Crystal record: Li2MgCdSb2 (P-4m2)

Li2MgCdSb2 was derived from Li2MgCdP2 (P-4m2) by replacing P by Sb.

Method
The geometry is from r2SCAN (VASP, 520 eV cutoff) under symmetry constraints. Single-point runs followed with the hybrid HSE06 (VASP).

Computing times, on virtual CPUs of a shared AMD EPYC server
Method | k-points | One run
r2SCAN (VASP) | 6×6×4 | 2.3 min on 1 CPU
TASK (VASP) | 6×6×4 | 2 min on 1 CPU
revTPSS (VASP) | 6×6×4 | 16 min on 1 CPU
revPBE0 (VASP) | 3×3×2 | 92 s on 2 CPUs
HSE06 (VASP) | 3×3×2 | 1.8 min on 2 CPUs
One run is the wall time to compute the 6-atom cell from scratch, at fixed geometry with those k-points, plus any analysis of its bands, orbitals and charges, which differs between methods.

Spin-orbit coupling is left out of the properties listed below, though the crystal holds Sb. For the thermal conductivity, force constants were fitted to randomly displaced supercells, with k-meshes of their own, for the phonons' Boltzmann equation with three-phonon, four-phonon and isotope scattering. The crystal is perfect, ordered and at its 0 K volume, and conduction and scattering by electrons are left out. With r2SCAN or PBEsol, half of about 90 measured crystals came within a fifth and nine in ten within a factor of 2, not counting the softest and most anharmonic, for which no value is given. Where no program gave Born charges under r2SCAN, PBEsol's were used, which in eleven tests changed a value by up to 4%. A random alloy can conduct several times less than an ordered one, and tens of times less if its masses differ widely. A learned potential lacks long-range dipole forces, and is typically 10 to 25% from DFT.

Structure
data_Li2MgCdSb2
_symmetry_space_group_name_H-M 'P-4m2'
_symmetry_Int_Tables_number 115
_cell_length_a 4.707
_cell_length_b 4.707
_cell_length_c 6.65
_cell_angle_alpha 90
_cell_angle_beta 90
_cell_angle_gamma 90
loop_
_atom_site_label
_atom_site_fract_x
_atom_site_fract_y
_atom_site_fract_z
Li1 0 0 0
Li2 0.5 0.5 0.5
Mg1 0.5 0.5 0
Sb1 0 0.5 0.2453
Cd1 0 0 0.5

Properties
Property | Method and value
Band gap (eV) | r2SCAN gives 1.40, HSE06 gives 1.59
Formation energy (eV/atom) | r2SCAN gives −0.594
Volume per atom (Å³) | r2SCAN gives 24.56
Mean lattice thermal conductivity at 300 K (W/(m K)) | r2SCAN gives 3.63

In r2SCAN the gap is direct; the valence edge is mainly Sb p; the conduction edge is mainly Sb s and Cd s. revPBE0 typically makes a semiconductor's gap 0.6 eV too wide. The hybrid revPBE0 in the program VASP disagrees on the band gap, giving 2.32 eV. LDA in the program Quantum ESPRESSO disagrees on the band gap, giving 0.73 eV.

Stability
At 0 K, PBEsol in the program VASP finds no imaginary vibration at the zone centre.